Na6CO (P-6m2)

This crystal was modelled from Na6CS (P-6m2; itself made from Na3Sb by substitution) by replacing S by O.

Method
Structure relaxed by PBE in the program VASP. Relaxed separately: the machine-learned potential MACE-MPA-0.

Computing times, on virtual CPUs of a shared server
Method | k-points | One run
PBE (VASP) | 9×9×4 | 2.2 min on 2 CPUs
MACE-MPA-0 | n/a | 1 s on 1 CPU
One run is the wall time to compute the 8-atom cell from scratch, at fixed geometry with those k-points, plus any analysis of its bands, orbitals and charges, which differs between methods.

A machine-learned potential finds that this structure, once disturbed, distorts and gains at least 118 meV per atom. The density of states is a broadened average over interpolated bands, and can be 20% or more from the value at the Fermi level itself. The formation energy's elemental references include diamond-cubic C.

Structure
The crystal is hexagonal, P-6m2 (No. 187), with a = 4.639 Å, c = 7.925 Å. Its sites are C 1c (1/3, 2/3, 0); Na 2h (1/3, 2/3, 0.312), 2i (2/3, 1/3, 0.181), 1a (0, 0, 0), 1b (0, 0, 1/2); O 1f (2/3, 1/3, 1/2).

Properties
Property | PBE | MACE-MPA-0
Formation energy (eV/atom) | 0.156 | 0.105
Volume per atom (Å³) | 18.46 | 18.86
Density of states at E_F (states/eV per atom) | 0.33 | n/a

It has no band gap in PBE, and the states at the Fermi level are mainly C p.

Stability
At 0 K, MACE-MPA-0 finds it unstable, with imaginary vibration at the zone centre (down to 92i cm⁻¹). In PBE it is unstable against its elements.